Relaxed structures: In3Ga5N8

One point defect at a time was put into In3Ga5N8: In vacancy (site 1 of 3); In vacancy (site 2 of 3); N interstitial. The perfect cell has 32 atoms. Its lattice was held, and the atoms relaxed.

In3Ga5N8 (Pm), relaxed in HSE06:
{"group": "Pm", "cell": {"a": 5.374, "b": 3.303, "c": 11.549, "beta": 90.06}, "sites": [["Ga", "1a", 0.4939, 0, 0.841], ["Ga", "1a", 0.5037, 0, 0.325], ["Ga", "1a", 0.9999, 0, 0.6794], ["Ga", "1b", 0.5004, 0.5, 0.0772], ["Ga", "1b", 0.9932, 0.5, 0.911], ["In", "1a", 0.9998, 0, 0.1577], ["In", "1b", 0.498, 0.5, 0.5887], ["In", "1b", 0.9999, 0.5, 0.4207], ["N", "1a", 0.3613, 0, 0.6843], ["N", "1a", 0.4006, 0, 0.161], ["N", "1a", 0.8611, 0, 0.3291], ["N", "1a", 0.866, 0, 0.836], ["N", "1b", 0.366, 0.5, 0.9181], ["N", "1b", 0.3984, 0.5, 0.4059], ["N", "1b", 0.8599, 0.5, 0.0651], ["N", "1b", 0.8979, 0.5, 0.5999]]}

A neutral In vacancy (site 1 of 3) in In3Ga5N8 (Pm), 32-atom cell, spin-polarized, relaxed in HSE06:
31
Lattice="5.3737 -3.3027 0.0029 -5.3737 -3.3027 -0.0029 -0.0063 3.3027 -11.5492" pbc="T T T"
N 1.953 -1.651 -10.589
N 1.955 1.651 -10.635
Ga -0.051 -1.651 -10.545
Ga -0.043 1.651 -10.529
N -0.746 -3.296 -9.689
Ga -2.735 -0.009 -9.723
N -0.746 -0.007 -9.689
Ga 2.638 0.009 -9.72
Ga -0.041 -3.274 -7.879
N -3.484 -0.079 -7.948
Ga -0.041 -0.029 -7.879
N 1.889 0.079 -7.945
N -0.593 -1.651 -6.953
N -0.348 1.651 -6.981
In -2.732 -1.651 -6.741
In -0.049 -4.954 -4.888
In 0.039 -1.651 -4.95
N -3.262 -1.651 -4.645
N 2.08 -1.651 -4.362
N -0.728 -3.275 -3.832
N -0.728 -0.027 -3.832
Ga 2.74 -3.373 -3.695
Ga -2.634 -3.233 -3.698
N -3.21 -3.29 -1.832
In 0.012 -3.299 -1.84
N 2.164 -3.316 -1.829
In 0.012 -0.004 -1.84
Ga -2.675 -1.651 -0.857
Ga 2.7 -1.651 -0.892
N -0.742 -4.954 -0.786
N -0.744 -1.651 -0.77

A neutral In vacancy (site 1 of 3) in In3Ga5N8 (Pm), 32-atom cell, spin-polarized, relaxed in PBEsol:
31
Lattice="5.3848 -3.2994 0.0007 -5.3848 -3.2994 -0.0007 -0.0015 3.2994 -11.5373" pbc="T T T"
N 1.963 -1.65 -10.577
N 1.967 1.65 -10.613
Ga -0.039 -1.65 -10.528
Ga -0.029 1.65 -10.512
N -0.741 -3.293 -9.678
Ga -2.729 -0.002 -9.7
N -0.741 -0.006 -9.678
Ga 2.656 0.002 -9.699
Ga -0.033 -3.277 -7.861
N -3.493 -0.089 -7.942
Ga -0.033 -0.023 -7.861
N 1.892 0.089 -7.942
N -0.395 1.65 -6.975
N -0.587 -1.65 -6.945
In -2.727 -1.65 -6.72
In -0.082 -4.949 -4.889
In 0.099 -1.65 -4.944
N -3.295 -1.65 -4.633
N 2.119 -1.65 -4.4
N -0.739 -3.258 -3.825
N -0.739 -0.042 -3.825
Ga -2.655 -3.253 -3.717
Ga 2.729 -3.346 -3.716
N -3.213 -3.286 -1.822
In 0.019 -3.294 -1.848
N 2.172 -3.313 -1.822
In 0.019 -0.006 -1.848
Ga -2.675 -1.65 -0.858
Ga 2.707 -1.65 -0.893
N -0.745 -4.949 -0.779
N -0.744 -1.65 -0.759

A neutral In vacancy (site 1 of 3) in In3Ga5N8 (Pm), 32-atom cell, spin-polarized, relaxed in r2SCAN:
31
Lattice="5.3863 -3.3028 0.0001 -5.3863 -3.3028 -0.0001 -0.0002 3.3028 -11.5566" pbc="T T T"
N 1.962 -1.651 -10.597
N 1.965 1.651 -10.636
Ga -0.043 -1.651 -10.549
Ga -0.034 1.651 -10.534
N -0.743 -3.297 -9.696
Ga -2.733 -0.005 -9.723
N -0.743 -0.006 -9.696
Ga 2.654 0.005 -9.723
N -3.49 -0.077 -7.955
N 1.896 0.077 -7.955
Ga -0.034 -3.276 -7.886
Ga -0.034 -0.027 -7.886
N -0.586 -1.651 -6.967
N -0.37 1.651 -6.996
In -2.73 -1.651 -6.739
In 0.064 -1.651 -4.96
In -0.065 -4.954 -4.898
N -3.28 -1.651 -4.64
N 2.102 -1.651 -4.369
N -0.735 -3.268 -3.834
N -0.735 -0.035 -3.834
Ga 2.745 -3.369 -3.703
Ga -2.641 -3.236 -3.703
N -3.211 -3.291 -1.829
In 0.016 -3.299 -1.842
N 2.175 -3.315 -1.829
In 0.016 -0.004 -1.842
Ga -2.677 -1.651 -0.856
Ga 2.709 -1.651 -0.89
N -0.747 -4.954 -0.778
N -0.748 -1.651 -0.761

A neutral In vacancy (site 2 of 3) in In3Ga5N8 (Pm), 32-atom cell, spin-polarized, relaxed in HSE06:
31
Lattice="5.3737 -3.3027 0.0029 -5.3737 -3.3027 -0.0029 -0.0063 3.3027 -11.5492" pbc="T T T"
N 1.97 -1.651 -10.568
N 1.969 1.651 -10.586
Ga -0.032 -1.651 -10.527
Ga -0.032 1.651 -10.55
N -0.713 -3.306 -9.67
Ga -2.712 -0.004 -9.692
N -0.713 0.004 -9.67
Ga 2.662 0.004 -9.69
Ga 0.033 -3.364 -7.877
N -3.411 -0.027 -7.871
N 1.963 0.027 -7.868
Ga 0.033 0.061 -7.877
N -0.583 -1.651 -7.163
N 4.79 -1.651 -6.962
In 2.624 -1.651 -6.764
In -2.657 -1.651 -6.708
In -0.018 -4.954 -4.919
N -3.27 -1.651 -4.663
N 2.293 -1.651 -4.633
N -0.793 -3.359 -3.805
N -0.793 0.056 -3.805
Ga -2.702 -3.27 -3.722
Ga 2.672 -3.335 -3.719
N -3.244 -3.295 -1.832
In -0.021 -3.305 -1.847
N 2.13 -3.31 -1.829
In -0.021 0.002 -1.847
Ga -2.699 -1.651 -0.869
Ga 2.688 -1.651 -0.883
N -0.761 -1.651 -0.767
N -0.754 -4.954 -0.744

A neutral In vacancy (site 2 of 3) in In3Ga5N8 (Pm), 32-atom cell, spin-polarized, relaxed in PBEsol:
31
Lattice="5.3848 -3.2994 0.0007 -5.3848 -3.2994 -0.0007 -0.0015 3.2994 -11.5373" pbc="T T T"
N 1.978 -1.65 -10.56
N 1.98 1.65 -10.581
Ga -0.021 -1.65 -10.512
Ga -0.016 1.65 -10.525
N -0.712 -3.302 -9.665
Ga -2.711 -0.005 -9.677
N -0.712 0.002 -9.665
Ga 2.674 0.005 -9.676
N -3.423 -0.036 -7.871
N 1.961 0.036 -7.87
Ga 0.024 -3.339 -7.846
Ga 0.024 0.039 -7.846
N -0.549 -1.65 -7.115
N 4.777 -1.65 -6.966
In -2.613 -1.65 -6.707
In 2.596 -1.65 -6.747
In -0.014 -4.949 -4.927
N -3.274 -1.65 -4.659
N 2.268 -1.65 -4.625
N -0.796 -3.354 -3.803
N -0.796 0.055 -3.803
Ga -2.706 -3.274 -3.73
Ga 2.679 -3.324 -3.729
In -0.011 -3.293 -1.857
In -0.011 -0.006 -1.857
N -3.242 -3.293 -1.831
N 2.143 -3.306 -1.83
Ga -2.704 -1.65 -0.867
Ga 2.697 -1.65 -0.885
N -0.764 -1.65 -0.755
N -0.752 -4.949 -0.75

A neutral In vacancy (site 2 of 3) in In3Ga5N8 (Pm), 32-atom cell, spin-polarized, relaxed in r2SCAN:
31
Lattice="5.3863 -3.3028 0.0001 -5.3863 -3.3028 -0.0001 -0.0002 3.3028 -11.5566" pbc="T T T"
N 1.979 -1.651 -10.577
N 1.979 1.651 -10.596
Ga -0.024 -1.651 -10.535
Ga -0.022 1.651 -10.55
N -0.711 -3.304 -9.677
Ga -2.712 -0.005 -9.697
N -0.711 0.002 -9.677
Ga 2.674 0.005 -9.697
Ga 0.035 -3.359 -7.877
N -3.42 -0.033 -7.883
N 1.967 0.033 -7.883
Ga 0.035 0.056 -7.877
N -0.563 -1.651 -7.157
N 4.794 -1.651 -6.978
In 2.616 -1.651 -6.765
In -2.64 -1.651 -6.709
In -0.014 -4.954 -4.93
N -3.274 -1.651 -4.657
N 2.281 -1.651 -4.628
N -0.797 -3.352 -3.814
N -0.797 0.05 -3.814
Ga -2.706 -3.272 -3.724
Ga 2.681 -3.334 -3.724
In -0.016 -3.299 -1.854
In -0.016 -0.004 -1.854
N -3.242 -3.296 -1.83
N 2.144 -3.31 -1.83
Ga -2.703 -1.651 -0.865
Ga 2.698 -1.651 -0.883
N -0.766 -1.651 -0.756
N -0.755 -4.954 -0.746

A neutral N interstitial in In3Ga5N8 (Pm), 32-atom cell, spin-polarized, relaxed in HSE06:
33
Lattice="5.3737 -3.3027 0.0029 -5.3737 -3.3027 -0.0029 -0.0063 3.3027 -11.5492" pbc="T T T"
N 1.936 -1.602 -10.587
N 1.933 1.701 -10.632
Ga -0.061 -1.602 -10.509
Ga -0.063 1.701 -10.515
N -0.762 -3.257 -9.665
Ga -2.756 0.027 -9.745
N -0.762 0.053 -9.665
Ga 2.618 0.072 -9.742
N -3.492 0.014 -7.974
N 1.882 0.085 -7.971
Ga -0.047 -3.25 -7.854
Ga -0.047 0.046 -7.854
N -0.649 -1.602 -6.982
In 2.661 -1.602 -7
N 4.797 -1.602 -6.908
In -2.805 -1.602 -6.779
N 1.96 -2.288 -4.967
N 1.958 -0.915 -4.966
In -0.193 -1.601 -4.93
In 0.016 -4.904 -4.834
N -3.22 -1.602 -4.637
N -0.745 -3.258 -3.757
N -0.745 0.055 -3.757
Ga 2.729 -3.38 -3.643
Ga -2.644 -3.125 -3.646
N 2.152 -3.261 -1.8
N -3.222 -3.245 -1.803
In 0.008 -3.25 -1.793
In 0.008 0.046 -1.793
Ga 2.698 -1.602 -0.877
Ga -2.687 -1.602 -0.838
N -0.753 -4.904 -0.743
N -0.762 -1.602 -0.743

A neutral N interstitial in In3Ga5N8 (Pm), 32-atom cell, spin-polarized, relaxed in PBEsol:
33
Lattice="5.3848 -3.2994 0.0007 -5.3848 -3.2994 -0.0007 -0.0015 3.2994 -11.5373" pbc="T T T"
N 1.943 -1.601 -10.575
N 1.94 1.698 -10.622
Ga -0.051 -1.601 -10.495
Ga -0.054 1.699 -10.502
N -0.761 -3.254 -9.657
Ga -2.753 0.026 -9.737
N -0.761 0.053 -9.656
Ga 2.632 0.072 -9.736
N -3.501 0.009 -7.97
N 1.884 0.085 -7.968
Ga -0.044 -3.248 -7.847
Ga -0.044 0.045 -7.846
N -0.651 -1.601 -6.983
In 2.675 -1.603 -6.996
N 4.811 -1.601 -6.907
In -2.807 -1.602 -6.765
N 1.959 -2.287 -4.969
N 1.952 -0.904 -4.966
In -0.197 -1.599 -4.929
In 0.027 -4.899 -4.834
N -3.22 -1.597 -4.624
N -0.749 -3.258 -3.752
N -0.749 0.059 -3.751
Ga 2.735 -3.369 -3.638
Ga -2.65 -3.126 -3.637
N 2.16 -3.256 -1.795
N -3.224 -3.242 -1.794
In 0.016 -3.246 -1.79
In 0.016 0.046 -1.789
Ga 2.707 -1.6 -0.876
Ga -2.691 -1.599 -0.835
N -0.756 -4.899 -0.737
N -0.767 -1.6 -0.737

A neutral N interstitial in In3Ga5N8 (Pm), 32-atom cell, spin-polarized, relaxed in r2SCAN:
33
Lattice="5.3863 -3.3028 0.0001 -5.3863 -3.3028 -0.0001 -0.0002 3.3028 -11.5566" pbc="T T T"
N 1.943 -1.602 -10.596
N 1.941 1.701 -10.642
Ga -0.055 -1.602 -10.513
Ga -0.057 1.701 -10.52
Ga -2.756 0.026 -9.753
Ga 2.63 0.072 -9.752
N -0.761 -3.257 -9.672
N -0.761 0.053 -9.672
N -3.501 0.012 -7.986
N 1.885 0.085 -7.985
Ga -0.043 -3.25 -7.864
Ga -0.043 0.046 -7.864
N -0.645 -1.602 -6.995
In 2.673 -1.603 -7.006
N 4.817 -1.602 -6.922
In -2.808 -1.602 -6.779
N 1.965 -2.294 -4.974
N 1.961 -0.907 -4.972
In -0.192 -1.601 -4.935
In 0.025 -4.904 -4.84
N -3.217 -1.601 -4.628
N -0.749 -3.26 -3.757
N -0.749 0.058 -3.757
Ga 2.739 -3.376 -3.643
Ga -2.648 -3.129 -3.643
N 2.164 -3.26 -1.799
N -3.222 -3.246 -1.799
In 0.013 -3.25 -1.791
In 0.013 0.046 -1.791
Ga 2.707 -1.602 -0.877
Ga -2.692 -1.602 -0.836
N -0.759 -4.905 -0.735
N -0.769 -1.602 -0.735
